Relaxed structures: Al5P3As2

Films of Al5P3As2 with (100) faces were cut to different thicknesses. Each has the bulk's composition, and bare surfaces. Indices refer to the conventional cell of the ordered crystal (Imm2). On the cubic axes of the simpler crystal in which P and As aren't told apart, (100) is of the type {110}. The in-plane lattice was held at the bulk's, and all atoms relaxed.

The (100) surface of Al5P3As2 (Imm2), 3.9 Å film, relaxed in PBEsol:
20
Lattice="5.5436 0 0 0 19.6331 0 0 0 14.9637" pbc="T T F"
As 1.622 3.943 6.188
As 1.622 15.69 6.188
P 1.622 0 6.322
P 1.621 7.876 6.397
P 1.621 11.757 6.397
Al 2.546 1.943 7.209
Al 2.546 17.69 7.209
Al 2.525 5.918 7.281
Al 2.538 9.817 7.296
Al 2.525 13.715 7.281
Al 5.31 0 7.668
Al 5.297 3.898 7.682
Al 5.297 15.735 7.682
Al 5.318 7.873 7.755
Al 5.318 11.76 7.755
P 4.392 1.941 8.567
P 4.393 9.817 8.642
P 4.392 17.692 8.567
As 4.394 5.873 8.775
As 4.394 13.76 8.775

The (100) surface of Al5P3As2 (Imm2), 5.9 Å film, relaxed in PBEsol:
30
Lattice="5.5436 0 0 0 19.6331 0 0 0 16.9273" pbc="T T F"
As 1.35 3.904 6.221
As 1.35 15.729 6.221
P 1.388 7.901 6.343
P 1.388 11.733 6.343
P 1.4 0 6.364
Al 2.58 1.93 6.899
Al 2.513 5.932 6.868
Al 2.58 9.817 6.902
Al 2.513 13.701 6.868
Al 2.58 17.703 6.899
Al 0.246 0 8.464
P 4.358 1.933 8.464
Al 0.239 3.863 8.464
As 4.368 5.899 8.464
Al 0.273 7.913 8.464
P 4.36 9.817 8.464
Al 0.273 11.72 8.464
As 4.368 13.734 8.464
Al 0.239 15.77 8.464
P 4.358 17.7 8.464
Al 2.58 1.93 10.028
Al 2.58 9.817 10.025
Al 2.58 17.703 10.028
Al 2.513 5.932 10.06
Al 2.513 13.701 10.06
P 1.4 0 10.563
P 1.388 7.901 10.584
P 1.388 11.733 10.584
As 1.35 3.904 10.706
As 1.35 15.729 10.706
